Computed properties of La3PdZn (C2/m)

The starting structure is a calculated one from the Alexandria database (agm005801668).

How was it computed?
r2SCAN: meta-GGA DFT (our DFT code), gave the structure
HSE06: hybrid DFT (our DFT code), at the r2SCAN geometry
PBEsol: plane-wave DFT (our DFT code), relaxed for itself
SevenNet-l3i5: machine-learned potential, relaxed for itself

Computing times, on virtual CPUs of a shared AMD EPYC server
Method | k-points | One run
r2SCAN (our DFT code) | 7×7×4 | 98 s on 2 CPUs
r2SCAN (VASP) | 7×7×4 | not given
PBEsol (our DFT code) | 7×7×4 | 98 s on 1 CPU
r2SCAN (our DFT code, second run) | 7×7×4 | 95 s on 1 CPU
HSE06 (our DFT code) | 7×7×4 | 2.6 min on 8 CPUs
SevenNet-l3i5 | n/a | under 1 s on 1 CPU
One run is the wall time to compute the 10-atom cell from scratch, at fixed geometry with those k-points, plus any analysis of its bands, orbitals and charges, which differs between methods.

HSE06 tends to make a metal's bands too wide and its moments too large, so a GGA is often nearer to measurement. The density of states is a broadened average over interpolated bands, and can be 20% or more from the value at the Fermi level itself.

Where are the atoms?
The crystal is monoclinic (C2/m). Its primitive cell in POSCAR format:
La3PdZn
1.0
4.6359 -3.4388 0.0425
4.6359 3.4388 0.0425
-4.4951 0 8.5666
Zn Pd La
2 2 6
Direct
0.6789 0.3211 0.5
0.3211 0.6789 0.5
0.7825 0.2175 0
0.2175 0.7825 0
0.1065 0.1065 0.3202
0.8935 0.8935 0.6798
0.2795 0.2795 0.6811
0.7205 0.7205 0.3189
0.3132 0.3132 0.0948
0.6868 0.6868 0.9052

What is known of its stability?
At 0 K, PBEsol finds no imaginary vibration at the zone centre, though SevenNet-l3i5 finds almost no stiffness against one strain.

What does the calculation predict?
Property | Method and value
Formation energy (eV/atom) | r2SCAN gives −0.452, PBEsol gives −0.392, SevenNet-l3i5 gives −0.445
Volume per atom (Å³) | r2SCAN gives 27.45, PBEsol gives 26.04, SevenNet-l3i5 gives 27.56
Bulk modulus (GPa) | PBEsol gives 54
Density of states at E_F (states/eV per atom) | r2SCAN gives 0.86, HSE06 gives 0.72, PBEsol gives 0.96
Shear modulus (GPa) | PBEsol gives 14
Debye temperature from elasticity (K) | PBEsol gives 156
Highest phonon at Γ (cm⁻¹) | PBEsol gives 205, SevenNet-l3i5 gives 187

It has no band gap in r2SCAN. It has none in HSE06 either.